Relaxed structures: K4ZnAsP

In K4ZnAsP, one K atom in 16 (next to 3 As, 6 K and 1 P) was replaced by Rb, Cs or Ba. All runs used one cell of 28 atoms, in which the atoms and the lattice relaxed.

Rb substituting for K (next to 3 As, 6 K and 1 P) in K4ZnAsP (R3m), 1 in 16, relaxed in r2SCAN (VASP):
{"group": "R3m", "cell": {"a": 11.389, "c": 26.603}, "sites": [["As", "3a", 0, 0, 0.0865], ["As", "9b", 0.004, 0.502, 0.0836], ["K", "3a", 0, 0, 0.2102], ["K", "3a", 0, 0, 0.3822], ["K", "3a", 0, 0, 0.615], ["K", "9b", 0.0009, 0.5004, 0.2095], ["K", "9b", 0.1668, 0.3336, 0.9495], ["K", "9b", 0.167, 0.334, 0.1263], ["K", "9b", 0.1671, 0.3341, 0.7165], ["P", "3a", 0, 0, 0.9182], ["P", "9b", 0.167, 0.334, 0.2484], ["Rb", "3a", 0, 0, 0.7933], ["Zn", "3a", 0, 0, 0.0006], ["Zn", "9b", 0.0007, 0.5003, 0.9976]]}

Rb substituting for K (next to 3 As, 6 K and 1 P) in K4ZnAsP (R3m), 1 in 16, relaxed in PBEsol (Quantum ESPRESSO):
{"group": "R3m", "cell": {"a": 11.23, "c": 26.341}, "sites": [["As", "3a", 0, 0, 0.0872], ["As", "9b", 0.0036, 0.5018, 0.0845], ["K", "3a", 0, 0, 0.2104], ["K", "3a", 0, 0, 0.3824], ["K", "3a", 0, 0, 0.6145], ["K", "9b", 0.001, 0.5005, 0.2098], ["K", "9b", 0.1668, 0.3337, 0.9489], ["K", "9b", 0.1671, 0.3342, 0.1262], ["K", "9b", 0.1672, 0.3344, 0.7168], ["P", "3a", 0, 0, 0.9172], ["P", "9b", 0.1671, 0.3341, 0.2477], ["Rb", "3a", 0, 0, 0.7933], ["Zn", "3a", 0, 0, 0.0004], ["Zn", "9b", 0.1668, 0.3335, 0.3309]]}

Cs substituting for K (next to 3 As, 6 K and 1 P) in K4ZnAsP (R3m), 1 in 16, relaxed in r2SCAN (VASP):
{"group": "R3m", "cell": {"a": 11.414, "c": 26.781}, "sites": [["As", "3a", 0, 0, 0.0886], ["As", "9b", 0.0084, 0.5042, 0.0821], ["Cs", "3a", 0, 0, 0.7944], ["K", "3a", 0, 0, 0.2106], ["K", "3a", 0, 0, 0.3801], ["K", "3a", 0, 0, 0.6144], ["K", "9b", 0.002, 0.501, 0.2093], ["K", "9b", 0.167, 0.334, 0.9503], ["K", "9b", 0.1674, 0.3348, 0.7163], ["K", "9b", 0.1675, 0.3351, 0.1261], ["P", "3a", 0, 0, 0.9216], ["P", "9b", 0.1675, 0.3351, 0.2481], ["Zn", "3a", 0, 0, 0.0033], ["Zn", "9b", 0.0002, 0.5001, 0.9968]]}

Cs substituting for K (next to 3 As, 6 K and 1 P) in K4ZnAsP (R3m), 1 in 16, relaxed in PBEsol (Quantum ESPRESSO):
{"group": "R3m", "cell": {"a": 11.253, "c": 26.496}, "sites": [["As", "3a", 0, 0, 0.0892], ["As", "9b", 0.0072, 0.5036, 0.0831], ["Cs", "3a", 0, 0, 0.7946], ["K", "3a", 0, 0, 0.211], ["K", "3a", 0, 0, 0.381], ["K", "3a", 0, 0, 0.6145], ["K", "9b", 0.0021, 0.5011, 0.2097], ["K", "9b", 0.1668, 0.3336, 0.9494], ["K", "9b", 0.1673, 0.3347, 0.7166], ["K", "9b", 0.1673, 0.3347, 0.126], ["P", "3a", 0, 0, 0.9203], ["P", "9b", 0.1674, 0.3349, 0.2472], ["Zn", "3a", 0, 0, 0.003], ["Zn", "9b", 0.0008, 0.5004, 0.9967]]}

Ba substituting for K (next to 3 As, 6 K and 1 P) in K4ZnAsP (R3m), 1 in 16, relaxed in r2SCAN (VASP):
{"group": "R3m", "cell": {"a": 11.381, "c": 26.435}, "sites": [["As", "3a", 0, 0, 0.0816], ["As", "9b", 0.1714, 0.3428, 0.421], ["Ba", "3a", 0, 0, 0.793], ["K", "3a", 0, 0, 0.209], ["K", "3a", 0, 0, 0.3853], ["K", "3a", 0, 0, 0.6162], ["K", "9b", 0.0028, 0.5014, 0.7937], ["K", "9b", 0.0098, 0.5049, 0.2123], ["K", "9b", 0.1673, 0.3346, 0.945], ["K", "9b", 0.1704, 0.3408, 0.7135], ["P", "3a", 0, 0, 0.911], ["P", "9b", 0.0003, 0.5002, 0.9173], ["Zn", "3a", 0, 0, 0.9947], ["Zn", "9b", 0.1685, 0.3371, 0.3337]]}

Ba substituting for K (next to 3 As, 6 K and 1 P) in K4ZnAsP (R3m), 1 in 16, relaxed in PBEsol (Quantum ESPRESSO):
{"group": "R3m", "cell": {"a": 11.224, "c": 26.179}, "sites": [["As", "3a", 0, 0, 0.0826], ["As", "9b", 0.1712, 0.3424, 0.4216], ["Ba", "3a", 0, 0, 0.793], ["K", "3a", 0, 0, 0.2093], ["K", "3a", 0, 0, 0.386], ["K", "3a", 0, 0, 0.6169], ["K", "9b", 0.0034, 0.5017, 0.7937], ["K", "9b", 0.0102, 0.5051, 0.2124], ["K", "9b", 0.1673, 0.3345, 0.9445], ["K", "9b", 0.1703, 0.3406, 0.7137], ["P", "3a", 0, 0, 0.9103], ["P", "9b", 0.0004, 0.5002, 0.9163], ["Zn", "3a", 0, 0, 0.9947], ["Zn", "9b", 0.1678, 0.3356, 0.3335]]}
